Ta2TiSiC4 (P3m1)

This crystal was derived from Ta2TiSiC4 (P3m1; itself made from SiC by substitution) by rearranging the Ti and Ta atoms into a pattern of space group P3m1.

r2SCAN: meta-GGA DFT (our DFT code), gave the structure
HSE06: hybrid DFT (our DFT code), at the r2SCAN geometry
PBEsol: plane-wave DFT (our DFT code), relaxed for itself
MACE-MPA-0: machine-learned potential, relaxed for itself

Computing times, on virtual CPUs of a shared AMD EPYC server
Method | k-points | One run
r2SCAN (our DFT code) | 12×12×2 | 3 min on 1 CPU
r2SCAN (VASP) | 12×12×2 | not given
PBEsol (our DFT code) | 12×12×2 | 92 s on 1 CPU
rSCAN (VASP) | 12×12×2 | not given
v2-sregTM (VASP) | 12×12×2 | not given
HSE06 (our DFT code) | 11×11×2 | 6.5 min on 8 CPUs
HSEsol (our DFT code) | 11×11×2 | 4.8 min on 8 CPUs
MACE-MPA-0 | n/a | under 1 s on 1 CPU
PBEsol+DMFT (w2dynamics) | 12×12×2 | not given
One run is the wall time to compute the 16-atom cell from scratch, at fixed geometry with those k-points, plus any analysis of its bands, orbitals and charges, which differs between methods. DMFT's k-points and times are for primitive cells, which can have fewer atoms, and one run covers its bands and all the iterations of its loop.

The formation energy's elemental references include diamond-cubic C. HSE06 tends to make a metal's bands too wide and its moments too large, so a GGA is often nearer to measurement. The density of states is a broadened average over interpolated bands, and can be 20% or more from the value at the Fermi level itself.

The crystal is trigonal (P3m1). Its primitive cell in POSCAR format:
Ta2TiSiC4
1.0
3.2851 0 0
-1.6426 2.845 0
0 0 22.0712
C Si Ti Ta
8 2 2 4
Direct
0.6667 0.3333 0.3793
0.6667 0.3333 0.8756
0.3333 0.6667 0.1199
0.3333 0.6667 0.6194
0 0 0.2506
0 0 0.7444
0 0 0.0076
0 0 0.5078
0 0 0.0946
0 0 0.5968
0 0 0.3454
0.3333 0.6667 0.716
0 0 0.8382
0.6667 0.3333 0.47
0.6667 0.3333 0.9682
0.3333 0.6667 0.2182

Property | Method and value
Formation energy (eV/atom) | r2SCAN gives −0.179, PBEsol gives −0.029, MACE-MPA-0 gives −0.086
Volume per atom (Å³) | r2SCAN gives 12.89, PBEsol gives 12.71, MACE-MPA-0 gives 12.97
Bulk modulus (GPa) | MACE-MPA-0 gives 173
Density of states within 0.4 eV of E_F (states/eV per atom) | r2SCAN gives 0.33, HSE06 gives 0.27, PBEsol gives 0.36

It has no band gap in r2SCAN, and the states at the Fermi level are mainly Ta d and Ti d. It has none in HSE06 or HSEsol either. Dynamical mean-field theory (PBEsol+DMFT in w2dynamics; U = 3.7 eV and J = 0.57 eV on Ti d) describes the paramagnet at 600 K. Such results depend on U and J. The paramagnet is a Fermi liquid. It has a mass enhancement of 1.0 and no large unscreened d moment.

At 0 K, MACE-MPA-0 finds no imaginary vibration in a supercell of 64 atoms.